Relaxed structures: Sc2FeAlC

Hydrostatic pressure was applied to Sc2FeAlC. The atoms and the lattice relaxed at each pressure.

Sc2FeAlC (P4/mmm), unstable to distortion according to a learned potential, relaxed in PBEsol (Quantum ESPRESSO):
{"group": "P4/mmm", "cell": {"a": 4.497, "c": 3.633}, "sites": [["Al", "1c", 0.5, 0.5, 0], ["C", "1b", 0, 0, 0.5], ["Fe", "1a", 0, 0, 0], ["Sc", "2e", 0, 0.5, 0.5]]}

Sc2FeAlC (P4/mmm), unstable to distortion according to a learned potential, relaxed in LDA (our DFT code):
{"group": "P4/mmm", "cell": {"a": 4.454, "c": 3.604}, "sites": [["Al", "1c", 0.5, 0.5, 0], ["C", "1b", 0, 0, 0.5], ["Fe", "1a", 0, 0, 0], ["Sc", "2e", 0, 0.5, 0.5]]}

Sc2FeAlC (P4/mmm), unstable to distortion according to a learned potential, relaxed in r2SCAN+rVV10 (our DFT code):
{"group": "P4/mmm", "cell": {"a": 4.533, "c": 3.635}, "sites": [["Al", "1c", 0.5, 0.5, 0], ["C", "1b", 0, 0, 0.5], ["Fe", "1a", 0, 0, 0], ["Sc", "2e", 0, 0.5, 0.5]]}

Sc2FeAlC (P4/mmm), unstable to distortion according to a learned potential, relaxed in HSE06 (our DFT code):
{"group": "P4/mmm", "cell": {"a": 4.526, "c": 3.619}, "sites": [["Al", "1c", 0.5, 0.5, 0], ["C", "1b", 0, 0, 0.5], ["Fe", "1a", 0, 0, 0], ["Sc", "2e", 0, 0.5, 0.5]]}

Sc2FeAlC (P4/mmm), at 3 GPa, relaxed in r2SCAN (our DFT code):
{"group": "P4/mmm", "cell": {"a": 4.506, "c": 3.622}, "sites": [["Al", "1c", 0.5, 0.5, 0], ["C", "1b", 0, 0, 0.5], ["Fe", "1a", 0, 0, 0], ["Sc", "2e", 0, 0.5, 0.5]]}

Sc2FeAlC (P4/mmm), at 3 GPa, relaxed in PBEsol (Quantum ESPRESSO):
{"group": "P4/mmm", "cell": {"a": 4.459, "c": 3.616}, "sites": [["Al", "1c", 0.5, 0.5, 0], ["C", "1b", 0, 0, 0.5], ["Fe", "1a", 0, 0, 0], ["Sc", "2e", 0, 0.5, 0.5]]}

Sc2FeAlC (P4/mmm), at 3 GPa, relaxed in LDA (our DFT code):
{"group": "P4/mmm", "cell": {"a": 4.418, "c": 3.588}, "sites": [["Al", "1c", 0.5, 0.5, 0], ["C", "1b", 0, 0, 0.5], ["Fe", "1a", 0, 0, 0], ["Sc", "2e", 0, 0.5, 0.5]]}

Sc2FeAlC (P4/mmm), at 3 GPa, relaxed in r2SCAN+rVV10 (our DFT code):
{"group": "P4/mmm", "cell": {"a": 4.495, "c": 3.618}, "sites": [["Al", "1c", 0.5, 0.5, 0], ["C", "1b", 0, 0, 0.5], ["Fe", "1a", 0, 0, 0], ["Sc", "2e", 0, 0.5, 0.5]]}

Sc2FeAlC (P4/mmm), at 3 GPa, relaxed in HSE06 (our DFT code):
{"group": "P4/mmm", "cell": {"a": 4.488, "c": 3.603}, "sites": [["Al", "1c", 0.5, 0.5, 0], ["C", "1b", 0, 0, 0.5], ["Fe", "1a", 0, 0, 0], ["Sc", "2e", 0, 0.5, 0.5]]}

Sc2FeAlC (P4/mmm), at 6 GPa, relaxed in r2SCAN (our DFT code):
{"group": "P4/mmm", "cell": {"a": 4.47, "c": 3.607}, "sites": [["Al", "1c", 0.5, 0.5, 0], ["C", "1b", 0, 0, 0.5], ["Fe", "1a", 0, 0, 0], ["Sc", "2e", 0, 0.5, 0.5]]}

Sc2FeAlC (P4/mmm), at 6 GPa, relaxed in PBEsol (Quantum ESPRESSO):
{"group": "P4/mmm", "cell": {"a": 4.425, "c": 3.6}, "sites": [["Al", "1c", 0.5, 0.5, 0], ["C", "1b", 0, 0, 0.5], ["Fe", "1a", 0, 0, 0], ["Sc", "2e", 0, 0.5, 0.5]]}

Sc2FeAlC (P4/mmm), at 6 GPa, relaxed in LDA (our DFT code):
{"group": "P4/mmm", "cell": {"a": 4.386, "c": 3.573}, "sites": [["Al", "1c", 0.5, 0.5, 0], ["C", "1b", 0, 0, 0.5], ["Fe", "1a", 0, 0, 0], ["Sc", "2e", 0, 0.5, 0.5]]}

Sc2FeAlC (P4/mmm), at 6 GPa, relaxed in r2SCAN+rVV10 (our DFT code):
{"group": "P4/mmm", "cell": {"a": 4.46, "c": 3.603}, "sites": [["Al", "1c", 0.5, 0.5, 0], ["C", "1b", 0, 0, 0.5], ["Fe", "1a", 0, 0, 0], ["Sc", "2e", 0, 0.5, 0.5]]}

Sc2FeAlC (P4/mmm), at 6 GPa, relaxed in HSE06 (our DFT code):
{"group": "P4/mmm", "cell": {"a": 4.454, "c": 3.588}, "sites": [["Al", "1c", 0.5, 0.5, 0], ["C", "1b", 0, 0, 0.5], ["Fe", "1a", 0, 0, 0], ["Sc", "2e", 0, 0.5, 0.5]]}

Sc2FeAlC (P4/mmm), at 9 GPa, relaxed in r2SCAN (our DFT code):
{"group": "P4/mmm", "cell": {"a": 4.438, "c": 3.592}, "sites": [["Al", "1c", 0.5, 0.5, 0], ["C", "1b", 0, 0, 0.5], ["Fe", "1a", 0, 0, 0], ["Sc", "2e", 0, 0.5, 0.5]]}

Sc2FeAlC (P4/mmm), at 9 GPa, relaxed in PBEsol (Quantum ESPRESSO):
{"group": "P4/mmm", "cell": {"a": 4.393, "c": 3.586}, "sites": [["Al", "1c", 0.5, 0.5, 0], ["C", "1b", 0, 0, 0.5], ["Fe", "1a", 0, 0, 0], ["Sc", "2e", 0, 0.5, 0.5]]}

Sc2FeAlC (P4/mmm), at 9 GPa, relaxed in LDA (our DFT code):
{"group": "P4/mmm", "cell": {"a": 4.356, "c": 3.56}, "sites": [["Al", "1c", 0.5, 0.5, 0], ["C", "1b", 0, 0, 0.5], ["Fe", "1a", 0, 0, 0], ["Sc", "2e", 0, 0.5, 0.5]]}

Sc2FeAlC (P4/mmm), at 9 GPa, relaxed in r2SCAN+rVV10 (our DFT code):
{"group": "P4/mmm", "cell": {"a": 4.428, "c": 3.588}, "sites": [["Al", "1c", 0.5, 0.5, 0], ["C", "1b", 0, 0, 0.5], ["Fe", "1a", 0, 0, 0], ["Sc", "2e", 0, 0.5, 0.5]]}

Sc2FeAlC (P4/mmm), at 9 GPa, relaxed in HSE06 (our DFT code):
{"group": "P4/mmm", "cell": {"a": 4.423, "c": 3.573}, "sites": [["Al", "1c", 0.5, 0.5, 0], ["C", "1b", 0, 0, 0.5], ["Fe", "1a", 0, 0, 0], ["Sc", "2e", 0, 0.5, 0.5]]}

Sc2FeAlC (P4/mmm), at 12 GPa, relaxed in r2SCAN (our DFT code):
{"group": "P4/mmm", "cell": {"a": 4.408, "c": 3.578}, "sites": [["Al", "1c", 0.5, 0.5, 0], ["C", "1b", 0, 0, 0.5], ["Fe", "1a", 0, 0, 0], ["Sc", "2e", 0, 0.5, 0.5]]}

Sc2FeAlC (P4/mmm), at 12 GPa, relaxed in PBEsol (Quantum ESPRESSO):
{"group": "P4/mmm", "cell": {"a": 4.363, "c": 3.572}, "sites": [["Al", "1c", 0.5, 0.5, 0], ["C", "1b", 0, 0, 0.5], ["Fe", "1a", 0, 0, 0], ["Sc", "2e", 0, 0.5, 0.5]]}

Sc2FeAlC (P4/mmm), at 12 GPa, relaxed in LDA (our DFT code):
{"group": "P4/mmm", "cell": {"a": 4.329, "c": 3.546}, "sites": [["Al", "1c", 0.5, 0.5, 0], ["C", "1b", 0, 0, 0.5], ["Fe", "1a", 0, 0, 0], ["Sc", "2e", 0, 0.5, 0.5]]}

Sc2FeAlC (P4/mmm), at 12 GPa, relaxed in r2SCAN+rVV10 (our DFT code):
{"group": "P4/mmm", "cell": {"a": 4.399, "c": 3.574}, "sites": [["Al", "1c", 0.5, 0.5, 0], ["C", "1b", 0, 0, 0.5], ["Fe", "1a", 0, 0, 0], ["Sc", "2e", 0, 0.5, 0.5]]}

Sc2FeAlC (P4/mmm), at 12 GPa, relaxed in HSE06 (our DFT code):
{"group": "P4/mmm", "cell": {"a": 4.394, "c": 3.559}, "sites": [["Al", "1c", 0.5, 0.5, 0], ["C", "1b", 0, 0, 0.5], ["Fe", "1a", 0, 0, 0], ["Sc", "2e", 0, 0.5, 0.5]]}
